Relaxed structures: ScRu2Ge2

One point defect at a time was put into ScRu2Ge2: Ge vacancy; Ru vacancy. The perfect cell has 25 atoms. Its lattice was held, and the atoms relaxed.

ScRu2Ge2 (I4/mmm), relaxed in PBEsol:
{"group": "I4/mmm", "cell": {"a": 4.157, "c": 9.597}, "sites": [["Ge", "4e", 0, 0, 0.3734], ["Ru", "4d", 0, 0.5, 0.25], ["Sc", "2a", 0, 0, 0]]}

ScRu2Ge2 (I4/mmm), relaxed in r2SCAN+SOC:
{"group": "I4/mmm", "cell": {"a": 4.195, "c": 9.563}, "sites": [["Ge", "4e", 0, 0, 0.3718], ["Ru", "4d", 0, 0.5, 0.25], ["Sc", "2a", 0, 0, 0]]}

A neutral Ge vacancy in ScRu2Ge2 (I4/mmm), 25-atom cell, relaxed in r2SCAN:
{"group": "I4/m", "cell": {"a": 9.379, "c": 9.566}, "sites": [["Ge", "2b", 0, 0, 0.5], ["Ge", "16i", 0.0858, 0.7267, 0.1466], ["Ru", "4d", 0, 0.5, 0.25], ["Ru", "16i", 0.0998, 0.1923, 0.3147], ["Sc", "2a", 0, 0, 0], ["Sc", "8h", 0.1095, 0.6805, 0.5]]}

A neutral Ge vacancy in ScRu2Ge2 (I4/mmm), 25-atom cell, relaxed in PBEsol:
{"group": "I4/m", "cell": {"a": 9.296, "c": 9.597}, "sites": [["Ge", "2b", 0, 0, 0.5], ["Ge", "16i", 0.0858, 0.7269, 0.1444], ["Ru", "4d", 0, 0.5, 0.25], ["Ru", "16i", 0.0993, 0.1908, 0.3142], ["Sc", "2a", 0, 0, 0], ["Sc", "8h", 0.1109, 0.6798, 0.5]]}

A neutral Ge vacancy in ScRu2Ge2 (I4/mmm), 25-atom cell, relaxed in r2SCAN+SOC:
{"group": "I4/m", "cell": {"a": 9.381, "c": 9.563}, "sites": [["Ge", "2b", 0, 0, 0.5], ["Ge", "16i", 0.0859, 0.7268, 0.1469], ["Ru", "4d", 0, 0.5, 0.25], ["Ru", "16i", 0.0998, 0.1924, 0.315], ["Sc", "2a", 0, 0, 0], ["Sc", "8h", 0.1096, 0.6806, 0.5]]}

A neutral Ru vacancy in ScRu2Ge2 (I4/mmm), 25-atom cell, relaxed in r2SCAN:
{"group": "I-4", "cell": {"a": 9.379, "c": 9.566}, "sites": [["Ge", "4e", 0, 0, 0.3704], ["Ge", "8g", 0.0922, 0.68, 0.8534], ["Ge", "8g", 0.0955, 0.6963, 0.1194], ["Ru", "2c", 0, 0.5, 0.25], ["Ru", "8g", 0.1033, 0.1944, 0.7559], ["Ru", "8g", 0.1054, 0.2012, 0.2474], ["Sc", "2a", 0, 0, 0], ["Sc", "8g", 0.1014, 0.702, 0.4951]]}

A neutral Ru vacancy in ScRu2Ge2 (I4/mmm), 25-atom cell, relaxed in PBEsol:
{"group": "I-4", "cell": {"a": 9.296, "c": 9.597}, "sites": [["Ge", "4e", 0, 0, 0.3717], ["Ge", "8g", 0.0901, 0.6751, 0.8525], ["Ge", "8g", 0.095, 0.6958, 0.1166], ["Ru", "2c", 0, 0.5, 0.25], ["Ru", "8g", 0.104, 0.1931, 0.7568], ["Ru", "8g", 0.1066, 0.2012, 0.2463], ["Sc", "2a", 0, 0, 0], ["Sc", "8g", 0.1014, 0.7025, 0.4938]]}

A neutral Ru vacancy in ScRu2Ge2 (I4/mmm), 25-atom cell, relaxed in r2SCAN+SOC:
{"group": "I-4", "cell": {"a": 9.381, "c": 9.563}, "sites": [["Ge", "4e", 0, 0, 0.3703], ["Ge", "8g", 0.0921, 0.6798, 0.8532], ["Ge", "8g", 0.0956, 0.6962, 0.1194], ["Ru", "2c", 0, 0.5, 0.25], ["Ru", "8g", 0.1034, 0.1944, 0.756], ["Ru", "8g", 0.1054, 0.2012, 0.2472], ["Sc", "2a", 0, 0, 0], ["Sc", "8g", 0.1012, 0.7019, 0.4954]]}
